Relaxed structures: Ni2GeSi

Films of Ni2GeSi with (110) faces were cut to different thicknesses. Each has the bulk's composition, and bare surfaces. Indices refer to the conventional cell of the ordered crystal (Pmm2). On the tetragonal axes of the simpler crystal in which Si and Ge aren't told apart, (110) is of the type {110}. The in-plane lattice was held at the bulk's, and all atoms relaxed.

The (110) surface of Ni2GeSi (Pmm2), 11.4 Å film, relaxed in PBE (VASP):
20
Lattice="4.8017 0 0 0 4.5757 0 0 0 22.1497" pbc="T T F"
Ge 4.012 2.366 6.321
Si 0.807 0.077 6.524
Ni 3.14 0.077 6.56
Ni 1.624 2.365 6.618
Ge 4.037 0.094 8.75
Ni 1.628 0.091 8.847
Si 0.789 2.381 8.753
Ni 3.167 2.38 8.792
Si 0.792 0.131 11.075
Ni 3.152 0.131 11.075
Ni 1.629 2.418 11.075
Ge 4.038 2.418 11.075
Ni 1.628 0.17 13.303
Ge 4.037 0.167 13.4
Si 0.789 2.456 13.396
Ni 3.167 2.456 13.358
Ni 1.624 2.472 15.531
Si 0.807 0.184 15.626
Ni 3.14 0.184 15.59
Ge 4.012 2.471 15.829
